Relaxed structures: Fe2O3

Shear strain was applied to Fe2O3 between [11-20] and [0001]. The strain is the decrease of the right angle between them, in hundredths of a radian. Only the atoms relaxed in the strained cells.

Fe2O3 (R-3c), +1.12% shear strain between [11-20] and [0001], spin-polarized, relaxed in r2SCAN (VASP):
{"group": "P-1", "cell": {"a": 5.093, "b": 5.093, "c": 5.427, "alpha": 89.73, "beta": 62.32, "gamma": 60.0}, "sites": [["Fe", "2i", 0.2893, 0.8557, 0.5649], ["Fe", "2i", 0.2893, 0.3558, 0.0649], ["O", "2i", 0.194, 0.7503, 0.2498], ["O", "2i", 0.1943, 0.5551, 0.7496], ["O", "2i", 0.4995, 0.9451, 0.7502]]}

Fe2O3 (R-3c), +1.12% shear strain between [11-20] and [0001], spin-polarized, relaxed in PBEsol (VASP) (doubtful):
{"group": "P-1", "cell": {"a": 4.711, "b": 4.711, "c": 5.154, "alpha": 89.73, "beta": 63.11, "gamma": 60.0}, "sites": [["Fe", "2i", 0.3066, 0.8475, 0.5366], ["Fe", "2i", 0.3069, 0.3476, 0.0366], ["O", "2i", 0.1863, 0.7501, 0.2485], ["O", "2i", 0.1874, 0.5623, 0.7471], ["O", "2i", 0.4984, 0.9376, 0.7514]]}

Fe2O3 (R-3c), +2.25% shear strain between [11-20] and [0001], spin-polarized, relaxed in r2SCAN (VASP):
{"group": "P-1", "cell": {"a": 5.093, "b": 5.093, "c": 5.403, "alpha": 89.45, "beta": 62.5, "gamma": 60.0}, "sites": [["Fe", "2i", 0.2883, 0.8567, 0.565], ["Fe", "2i", 0.2885, 0.3566, 0.065], ["O", "2i", 0.1935, 0.7506, 0.2497], ["O", "2i", 0.1941, 0.5548, 0.7493], ["O", "2i", 0.4991, 0.9456, 0.7504]]}

Fe2O3 (R-3c), +2.25% shear strain between [11-20] and [0001], spin-polarized, relaxed in PBEsol (VASP) (doubtful):
{"group": "P-1", "cell": {"a": 4.711, "b": 4.711, "c": 5.131, "alpha": 89.45, "beta": 63.29, "gamma": 60.0}, "sites": [["Fe", "2i", 0.3045, 0.8492, 0.5367], ["Fe", "2i", 0.3051, 0.3493, 0.0367], ["O", "2i", 0.1863, 0.7503, 0.247], ["O", "2i", 0.1882, 0.561, 0.7446], ["O", "2i", 0.497, 0.9389, 0.7524]]}

Fe2O3 (R-3c), +3.38% shear strain between [11-20] and [0001], spin-polarized, relaxed in r2SCAN (VASP):
{"group": "P-1", "cell": {"a": 5.093, "b": 5.093, "c": 5.379, "alpha": 89.18, "beta": 62.67, "gamma": 60.01}, "sites": [["Fe", "2i", 0.2874, 0.8575, 0.5652], ["Fe", "2i", 0.2878, 0.3574, 0.0651], ["O", "2i", 0.1931, 0.7509, 0.2494], ["O", "2i", 0.1939, 0.5545, 0.7489], ["O", "2i", 0.4987, 0.9463, 0.7506]]}

Fe2O3 (R-3c), +3.38% shear strain between [11-20] and [0001], spin-polarized, relaxed in PBEsol (VASP) (doubtful):
{"group": "P-1", "cell": {"a": 4.711, "b": 4.711, "c": 5.109, "alpha": 63.48, "beta": 89.17, "gamma": 60.01}, "sites": [["Fe", "2i", 0.1495, 0.6973, 0.4633], ["Fe", "2i", 0.3505, 0.3037, 0.0369], ["O", "2i", 0.0599, 0.5042, 0.2468], ["O", "2i", 0.2495, 0.8137, 0.7541], ["O", "2i", 0.44, 0.8114, 0.2573]]}
